Relaxed structures: RuIrO4

In RuIrO4, one O atom in 16 (next to 2 Ir and 1 Ru) was replaced by N, F or Cl. All runs used one cell of 24 atoms, in which the atoms and the lattice relaxed.

RuIrO4 (Cmmm), relaxed in r2SCAN:
{"group": "Cmmm", "cell": {"a": 6.333, "b": 6.342, "c": 3.137}, "sites": [["Ir", "2c", 0, 0.5, 0.5], ["O", "4g", 0.1934, 0.5, 0], ["O", "4j", 0, 0.1921, 0.5], ["Ru", "2a", 0, 0, 0]]}

RuIrO4 (Cmmm), relaxed in PBEsol:
{"group": "Cmmm", "cell": {"a": 6.314, "b": 6.315, "c": 3.128}, "sites": [["Ir", "2c", 0, 0.5, 0.5], ["O", "4g", 0.1931, 0.5, 0], ["O", "4j", 0, 0.1915, 0.5], ["Ru", "2a", 0, 0, 0]]}

RuIrO4 (Cmmm), relaxed in r2SCAN+D3(BJ)-ATM:
{"group": "Cmmm", "cell": {"a": 6.324, "b": 6.332, "c": 3.135}, "sites": [["Ir", "2c", 0, 0.5, 0.5], ["O", "4g", 0.1934, 0.5, 0], ["O", "4j", 0, 0.1921, 0.5], ["Ru", "2a", 0, 0, 0]]}

RuIrO4 (Cmmm), relaxed in HSE06:
{"group": "Cmmm", "cell": {"a": 6.288, "b": 6.324, "c": 3.113}, "sites": [["Ir", "2c", 0, 0.5, 0.5], ["O", "4g", 0.1955, 0.5, 0], ["O", "4j", 0, 0.192, 0.5], ["Ru", "2a", 0, 0, 0]]}

RuIrO4 (Cmmm), relaxed in HISS:
{"group": "Cmmm", "cell": {"a": 6.256, "b": 6.318, "c": 3.101}, "sites": [["Ir", "2c", 0, 0.5, 0.5], ["O", "4g", 0.1975, 0.5, 0], ["O", "4j", 0, 0.1935, 0.5], ["Ru", "2a", 0, 0, 0]]}

N substituting for O (next to 2 Ir and 1 Ru) in RuIrO4 (Cmmm), 1 in 16, relaxed in r2SCAN:
{"group": "Imm2", "cell": {"a": 6.344, "b": 12.535, "c": 6.345}, "sites": [["Ir", "4d", 0, 0.1253, 0.501], ["Ir", "4d", 0, 0.3776, 0.5053], ["N", "2b", 0, 0.5, 0.6922], ["O", "2a", 0, 0, 0.3075], ["O", "2a", 0, 0, 0.6947], ["O", "2b", 0, 0.5, 0.3086], ["O", "4d", 0, 0.2484, 0.3055], ["O", "4d", 0, 0.2506, 0.695], ["O", "8e", 0.192, 0.1247, 0.0007], ["O", "8e", 0.1927, 0.3743, 0.9988], ["Ru", "2a", 0, 0, 0.0003], ["Ru", "2b", 0, 0.5, 0.9835], ["Ru", "4d", 0, 0.2495, 0.0009]]}

N substituting for O (next to 2 Ir and 1 Ru) in RuIrO4 (Cmmm), 1 in 16, relaxed in PBEsol:
{"group": "Imm2", "cell": {"a": 6.317, "b": 12.498, "c": 6.325}, "sites": [["Ir", "4d", 0, 0.1252, 0.499], ["Ir", "4d", 0, 0.3774, 0.4949], ["N", "2b", 0, 0.5, 0.3082], ["O", "2a", 0, 0, 0.3055], ["O", "2a", 0, 0, 0.6921], ["O", "2b", 0, 0.5, 0.6915], ["O", "4d", 0, 0.2484, 0.6942], ["O", "4d", 0, 0.2506, 0.3054], ["O", "8e", 0.1914, 0.1247, 0.9993], ["O", "8e", 0.192, 0.3743, 0.0011], ["Ru", "2a", 0, 0, 0.9996], ["Ru", "2b", 0, 0.5, 0.0155], ["Ru", "4d", 0, 0.2495, 0.9993]]}

N substituting for O (next to 2 Ir and 1 Ru) in RuIrO4 (Cmmm), 1 in 16, relaxed in r2SCAN+D3(BJ)-ATM:
{"group": "Imm2", "cell": {"a": 6.334, "b": 12.524, "c": 6.335}, "sites": [["Ir", "4d", 0, 0.1253, 0.499], ["Ir", "4d", 0, 0.3776, 0.4948], ["N", "2b", 0, 0.5, 0.3078], ["O", "2a", 0, 0, 0.3053], ["O", "2a", 0, 0, 0.6924], ["O", "2b", 0, 0.5, 0.6915], ["O", "4d", 0, 0.2484, 0.6945], ["O", "4d", 0, 0.2507, 0.305], ["O", "8e", 0.192, 0.1247, 0.9994], ["O", "8e", 0.1926, 0.3743, 0.0011], ["Ru", "2a", 0, 0, 0.9997], ["Ru", "2b", 0, 0.5, 0.0163], ["Ru", "4d", 0, 0.2495, 0.9991]]}

N substituting for O (next to 2 Ir and 1 Ru) in RuIrO4 (Cmmm), 1 in 16, relaxed in HSE06:
{"group": "Imm2", "cell": {"a": 6.319, "b": 12.439, "c": 6.309}, "sites": [["Ir", "4d", 0, 0.1251, 0.501], ["Ir", "4d", 0, 0.3775, 0.5051], ["N", "2b", 0, 0.5, 0.6934], ["O", "2a", 0, 0, 0.3053], ["O", "2a", 0, 0, 0.6969], ["O", "2b", 0, 0.5, 0.3087], ["O", "4d", 0, 0.2486, 0.3034], ["O", "4d", 0, 0.2507, 0.697], ["O", "8e", 0.1926, 0.3745, 0.9984], ["O", "8e", 0.1927, 0.1247, 0.0009], ["Ru", "2a", 0, 0, 0.0011], ["Ru", "2b", 0, 0.5, 0.9831], ["Ru", "4d", 0, 0.2498, 0.0006]]}

N substituting for O (next to 2 Ir and 1 Ru) in RuIrO4 (Cmmm), 1 in 16, relaxed in HISS:
{"group": "Imm2", "cell": {"a": 6.306, "b": 12.387, "c": 6.279}, "sites": [["Ir", "4d", 0, 0.125, 0.5011], ["Ir", "4d", 0, 0.3774, 0.5047], ["N", "2b", 0, 0.5, 0.6944], ["O", "2a", 0, 0, 0.3032], ["O", "2a", 0, 0, 0.6984], ["O", "2b", 0, 0.5, 0.308], ["O", "4d", 0, 0.2487, 0.3021], ["O", "4d", 0, 0.2509, 0.6987], ["O", "8e", 0.1935, 0.375, 0.9987], ["O", "8e", 0.1943, 0.1247, 0.0006], ["Ru", "2a", 0, 0, 0.0012], ["Ru", "2b", 0, 0.5, 0.983], ["Ru", "4d", 0, 0.25, 0.0007]]}

F substituting for O (next to 2 Ir and 1 Ru) in RuIrO4 (Cmmm), 1 in 16, relaxed in r2SCAN:
{"group": "Imm2", "cell": {"a": 6.337, "b": 12.58, "c": 6.394}, "sites": [["F", "2b", 0, 0.5, 0.3011], ["Ir", "4d", 0, 0.1239, 0.5018], ["Ir", "4d", 0, 0.3707, 0.5052], ["O", "2a", 0, 0, 0.3085], ["O", "2a", 0, 0, 0.6957], ["O", "2b", 0, 0.5, 0.6849], ["O", "4d", 0, 0.2485, 0.3093], ["O", "4d", 0, 0.2488, 0.6962], ["O", "8e", 0.1917, 0.1258, 0.0024], ["O", "8e", 0.1917, 0.3762, 0.9973], ["Ru", "2a", 0, 0, 0.002], ["Ru", "2b", 0, 0.5, 0.9772], ["Ru", "4d", 0, 0.2505, 0.0032]]}

F substituting for O (next to 2 Ir and 1 Ru) in RuIrO4 (Cmmm), 1 in 16, relaxed in PBEsol:
{"group": "Imm2", "cell": {"a": 6.31, "b": 12.538, "c": 6.374}, "sites": [["F", "2b", 0, 0.5, 0.3009], ["Ir", "4d", 0, 0.1239, 0.502], ["Ir", "4d", 0, 0.3708, 0.5051], ["O", "2a", 0, 0, 0.3089], ["O", "2a", 0, 0, 0.6959], ["O", "2b", 0, 0.5, 0.6846], ["O", "4d", 0, 0.2485, 0.3094], ["O", "4d", 0, 0.2487, 0.6962], ["O", "8e", 0.1911, 0.3762, 0.9972], ["O", "8e", 0.1912, 0.1257, 0.0025], ["Ru", "2a", 0, 0, 0.0023], ["Ru", "2b", 0, 0.5, 0.9773], ["Ru", "4d", 0, 0.2505, 0.0029]]}

F substituting for O (next to 2 Ir and 1 Ru) in RuIrO4 (Cmmm), 1 in 16, relaxed in r2SCAN+D3(BJ)-ATM:
{"group": "Imm2", "cell": {"a": 6.327, "b": 12.57, "c": 6.383}, "sites": [["F", "2b", 0, 0.5, 0.3011], ["Ir", "4d", 0, 0.1239, 0.5019], ["Ir", "4d", 0, 0.3707, 0.5051], ["O", "2a", 0, 0, 0.3085], ["O", "2a", 0, 0, 0.6958], ["O", "2b", 0, 0.5, 0.6849], ["O", "4d", 0, 0.2485, 0.3093], ["O", "4d", 0, 0.2488, 0.6962], ["O", "8e", 0.1917, 0.1257, 0.0024], ["O", "8e", 0.1917, 0.3762, 0.9974], ["Ru", "2a", 0, 0, 0.002], ["Ru", "2b", 0, 0.5, 0.9773], ["Ru", "4d", 0, 0.2505, 0.0032]]}

F substituting for O (next to 2 Ir and 1 Ru) in RuIrO4 (Cmmm), 1 in 16, relaxed in HSE06:
{"group": "Imm2", "cell": {"a": 6.329, "b": 12.484, "c": 6.343}, "sites": [["F", "2b", 0, 0.5, 0.6993], ["Ir", "4d", 0, 0.1239, 0.4983], ["Ir", "4d", 0, 0.3709, 0.4948], ["O", "2a", 0, 0, 0.3026], ["O", "2a", 0, 0, 0.6945], ["O", "2b", 0, 0.5, 0.3135], ["O", "4d", 0, 0.2487, 0.6929], ["O", "4d", 0, 0.2491, 0.3011], ["O", "8e", 0.1909, 0.1255, 0.9973], ["O", "8e", 0.1914, 0.3767, 0.0028], ["Ru", "2a", 0, 0, 0.998], ["Ru", "2b", 0, 0.5, 0.0241], ["Ru", "4d", 0, 0.2505, 0.9965]]}

F substituting for O (next to 2 Ir and 1 Ru) in RuIrO4 (Cmmm), 1 in 16, relaxed in HISS:
{"group": "Imm2", "cell": {"a": 6.33, "b": 12.44, "c": 6.301}, "sites": [["F", "2b", 0, 0.5, 0.6998], ["Ir", "4d", 0, 0.1238, 0.4983], ["Ir", "4d", 0, 0.371, 0.495], ["O", "2a", 0, 0, 0.2996], ["O", "2a", 0, 0, 0.697], ["O", "2b", 0, 0.5, 0.3114], ["O", "4d", 0, 0.2486, 0.6954], ["O", "4d", 0, 0.2494, 0.2992], ["O", "8e", 0.1913, 0.1254, 0.9978], ["O", "8e", 0.192, 0.3773, 0.0023], ["Ru", "2a", 0, 0, 0.998], ["Ru", "2b", 0, 0.5, 0.0249], ["Ru", "4d", 0, 0.2504, 0.9966]]}

Cl substituting for O (next to 2 Ir and 1 Ru) in RuIrO4 (Cmmm), 1 in 16, relaxed in r2SCAN:
{"group": "Imm2", "cell": {"a": 6.335, "b": 12.655, "c": 6.552}, "sites": [["Cl", "2b", 0, 0.5, 0.7058], ["Ir", "4d", 0, 0.1226, 0.4974], ["Ir", "4d", 0, 0.3664, 0.4904], ["O", "2a", 0, 0, 0.303], ["O", "2a", 0, 0, 0.6912], ["O", "2b", 0, 0.5, 0.3211], ["O", "4d", 0, 0.244, 0.2979], ["O", "4d", 0, 0.2471, 0.6875], ["O", "8e", 0.1901, 0.1272, 0.9903], ["O", "8e", 0.1926, 0.3748, 0.0118], ["Ru", "2a", 0, 0, 0.9931], ["Ru", "2b", 0, 0.5, 0.0396], ["Ru", "4d", 0, 0.2498, 0.9957]]}

Cl substituting for O (next to 2 Ir and 1 Ru) in RuIrO4 (Cmmm), 1 in 16, relaxed in PBEsol:
{"group": "Imm2", "cell": {"a": 6.308, "b": 12.614, "c": 6.521}, "sites": [["Cl", "2b", 0, 0.5, 0.2943], ["Ir", "4d", 0, 0.1227, 0.5026], ["Ir", "4d", 0, 0.3667, 0.5092], ["O", "2a", 0, 0, 0.309], ["O", "2a", 0, 0, 0.6971], ["O", "2b", 0, 0.5, 0.6786], ["O", "4d", 0, 0.2441, 0.7019], ["O", "4d", 0, 0.2469, 0.3122], ["O", "8e", 0.1894, 0.127, 0.0094], ["O", "8e", 0.1919, 0.3747, 0.9886], ["Ru", "2a", 0, 0, 0.0064], ["Ru", "2b", 0, 0.5, 0.962], ["Ru", "4d", 0, 0.2498, 0.0043]]}

Cl substituting for O (next to 2 Ir and 1 Ru) in RuIrO4 (Cmmm), 1 in 16, relaxed in r2SCAN+D3(BJ)-ATM:
{"group": "Imm2", "cell": {"a": 6.326, "b": 12.643, "c": 6.54}, "sites": [["Cl", "2b", 0, 0.5, 0.2942], ["Ir", "4d", 0, 0.1226, 0.5026], ["Ir", "4d", 0, 0.3664, 0.5096], ["O", "2a", 0, 0, 0.3088], ["O", "2a", 0, 0, 0.6971], ["O", "2b", 0, 0.5, 0.6787], ["O", "4d", 0, 0.244, 0.7021], ["O", "4d", 0, 0.2471, 0.3124], ["O", "8e", 0.19, 0.1272, 0.0097], ["O", "8e", 0.1925, 0.3748, 0.9882], ["Ru", "2a", 0, 0, 0.0069], ["Ru", "2b", 0, 0.5, 0.9605], ["Ru", "4d", 0, 0.2498, 0.0044]]}

Cl substituting for O (next to 2 Ir and 1 Ru) in RuIrO4 (Cmmm), 1 in 16, relaxed in HSE06:
{"group": "Imm2", "cell": {"a": 6.327, "b": 12.56, "c": 6.495}, "sites": [["Cl", "2b", 0, 0.5, 0.7059], ["Ir", "4d", 0, 0.1226, 0.4978], ["Ir", "4d", 0, 0.3665, 0.4903], ["O", "2a", 0, 0, 0.3019], ["O", "2a", 0, 0, 0.6942], ["O", "2b", 0, 0.5, 0.3202], ["O", "4d", 0, 0.2443, 0.2949], ["O", "4d", 0, 0.247, 0.6897], ["O", "8e", 0.1894, 0.1272, 0.9906], ["O", "8e", 0.1922, 0.3751, 0.0116], ["Ru", "2a", 0, 0, 0.9934], ["Ru", "2b", 0, 0.5, 0.0402], ["Ru", "4d", 0, 0.2496, 0.995]]}

Cl substituting for O (next to 2 Ir and 1 Ru) in RuIrO4 (Cmmm), 1 in 16, relaxed in HISS:
{"group": "Imm2", "cell": {"a": 6.339, "b": 12.517, "c": 6.443}, "sites": [["Cl", "2b", 0, 0.5, 0.7055], ["Ir", "4d", 0, 0.1226, 0.4983], ["Ir", "4d", 0, 0.3663, 0.49], ["O", "2a", 0, 0, 0.2981], ["O", "2a", 0, 0, 0.6978], ["O", "2b", 0, 0.5, 0.3179], ["O", "4d", 0, 0.2443, 0.2927], ["O", "4d", 0, 0.247, 0.6932], ["O", "8e", 0.1899, 0.1276, 0.991], ["O", "8e", 0.1936, 0.3754, 0.011], ["Ru", "2a", 0, 0, 0.9935], ["Ru", "2b", 0, 0.5, 0.0405], ["Ru", "4d", 0, 0.2495, 0.9951]]}
